In4AlN3P2 (Cm)

The starting structure is that of InN (F-43m), with 1/5 of the In replaced by Al and 2/5 of the N replaced by P in one ordered arrangement.

r2SCAN: meta-GGA DFT (our DFT code), gave the structure
HSE06: hybrid DFT (our DFT code), relaxed for itself
PBEsol: plane-wave DFT (our DFT code), relaxed for itself
PET-OMAD-S: machine-learned potential, relaxed for itself

Computing times, on virtual CPUs of a shared AMD EPYC server
Method | k-points | One run
r2SCAN (our DFT code) | 9×9×9 | 2.5 min on 2 CPUs
r2SCAN (VASP) | 9×9×9 | not given
PBEsol (our DFT code) | 9×9×9 | 2.9 min on 1 CPU
r2SCAN+SOC (our DFT code) | 9×9×9 | 2.9 min on 4 CPUs
r2SCAN-L (VASP) | 9×9×9 | not given
HISS (our DFT code) | 9×9×9 | 2.4 min on 16 CPUs
HSE06 (our DFT code) | 9×9×9 | 75 s on 16 CPUs
PET-OMAD-S | n/a | under 1 s on 1 CPU
One run is the wall time to compute the 10-atom cell from scratch, at fixed geometry with those k-points, plus any analysis of its bands, orbitals and charges, which differs between methods.

The formation energy's elemental references include orthorhombic P. HSE06 tends to make a metal's bands too wide and its moments too large, so a GGA is often nearer to measurement. The density of states is a broadened average over interpolated bands, and can be 20% or more from the value at the Fermi level itself.

The crystal is monoclinic (Cm). Its primitive cell in extended XYZ format, in Å:
10
Lattice="0 -3.6848 0 -6.1283 1.8424 0.1251 -1.5093 1.8424 -7.8317" pbc="T T T"
N -0.368 -1.842 -0.928
N -5.252 0 -7.142
N -2.927 1.842 -6.164
Al -4.785 1.842 -6.427
P -6.122 1.842 -4.461
P -3.239 0 -2.64
In -7.44 0 -7.594
In -2.461 0 -5.045
In -5.728 0 -2.824
In -2.53 -1.842 -1.15

Formation energy (eV/atom): r2SCAN gives −0.276, HSE06 gives −0.160, PBEsol gives −0.164, PET-OMAD-S gives −0.179
Volume per atom (Å³): r2SCAN gives 17.75, HSE06 gives 17.64, PBEsol gives 17.60, PET-OMAD-S gives 17.62
Bulk modulus (GPa): PET-OMAD-S gives 103
Density of states at E_F (states/eV per atom): r2SCAN gives 0.04, HSE06 gives 0.02, PBEsol gives 0.05

It has no band gap in r2SCAN, and the states at the Fermi level are mainly P p. It has none in HSE06 either.

At 0 K, PET-OMAD-S finds no imaginary vibration in a supercell of 40 atoms.